Relaxed structures: CdAl2HfO6

Films of CdAl2HfO6 with (11-20) faces were cut to different thicknesses. Each has the bulk's composition, and bare surfaces. Indices refer to the conventional cell of the ordered crystal (P-3m1). The in-plane lattice was held at the bulk's, and all atoms relaxed.

The (11-20) surface of CdAl2HfO6 (P-3m1), 3.4 Å film, relaxed in PBE (VASP):
20
Lattice="11.4544 0 0 0 5.8976 0 0 0 14.7025" pbc="T T F"
O 6.447 1.304 6.152
O 5.007 4.593 6.152
O 10.068 1.362 6.389
O 1.386 4.536 6.389
Al 8.36 1.5 6.666
Al 3.095 4.398 6.666
O 3.563 2.705 6.865
O 7.892 3.192 6.865
Cd 0 2.949 7.093
Hf 5.727 2.949 7.124
Cd 0 0 7.609
Hf 5.727 0 7.578
O 7.892 0.244 7.837
O 3.563 5.654 7.837
Al 3.095 1.449 8.036
Al 8.36 4.448 8.036
O 1.386 1.587 8.313
O 10.068 4.311 8.313
O 5.007 1.644 8.551
O 6.447 4.253 8.551

The (11-20) surface of CdAl2HfO6 (P-3m1), 5.1 Å film, relaxed in PBE (VASP):
30
Lattice="11.4544 0 0 0 5.8976 0 0 0 16.4051" pbc="T T F"
O 6.594 1.081 6.223
O 4.86 4.817 6.223
O 10.051 1.256 6.419
O 1.403 4.642 6.419
Cd 0 2.949 6.564
Hf 5.727 2.949 6.564
Al 8.349 1.388 6.667
O 3.52 2.73 6.734
O 7.935 3.167 6.734
Al 3.106 4.51 6.667
Cd 0 0 8.203
Hf 5.727 0 8.203
O 8.006 0.158 8.203
O 1.231 1.794 8.203
Al 2.98 1.757 8.203
O 5.183 1.89 8.203
O 6.272 4.007 8.203
Al 8.474 4.14 8.203
O 10.224 4.103 8.203
O 3.448 5.74 8.203
Al 8.349 1.388 9.738
O 3.52 2.73 9.671
O 7.935 3.167 9.671
Al 3.106 4.51 9.738
Cd 0 2.949 9.841
Hf 5.727 2.949 9.841
O 10.051 1.256 9.986
O 1.403 4.642 9.986
O 6.594 1.081 10.182
O 4.86 4.817 10.182

The (11-20) surface of CdAl2HfO6 (P-3m1), 6.8 Å film, relaxed in PBE (VASP):
40
Lattice="11.4544 0 0 0 5.8976 0 0 0 18.1076" pbc="T T F"
O 6.576 1.065 6.291
O 4.878 4.833 6.291
O 10.107 1.188 6.378
O 1.347 4.709 6.378
Al 8.427 1.323 6.728
O 3.48 2.836 6.72
Cd 0 2.949 6.679
Hf 5.727 2.949 6.712
O 7.975 3.062 6.72
Al 3.027 4.574 6.728
Hf 5.727 0 7.869
Cd 0 0 7.993
O 8.064 0.134 8.182
O 1.277 1.846 8.24
Al 3.018 1.827 8.179
O 4.986 1.884 8.243
O 6.468 4.014 8.243
Al 8.436 4.071 8.179
O 10.178 4.051 8.24
O 3.39 5.764 8.182
O 6.468 1.065 9.865
Al 8.436 1.122 9.929
O 10.178 1.102 9.868
O 3.39 2.815 9.925
O 8.064 3.083 9.925
O 1.277 4.795 9.868
Al 3.018 4.775 9.929
O 4.986 4.833 9.865
Cd 0 2.949 10.114
Hf 5.727 2.949 10.239
Cd 0 0 11.428
Hf 5.727 0 11.395
O 7.975 0.113 11.387
Al 3.027 1.626 11.379
Al 8.427 4.272 11.379
O 3.48 5.785 11.387
O 1.347 1.761 11.729
O 10.107 4.137 11.729
O 4.878 1.884 11.816
O 6.576 4.014 11.816
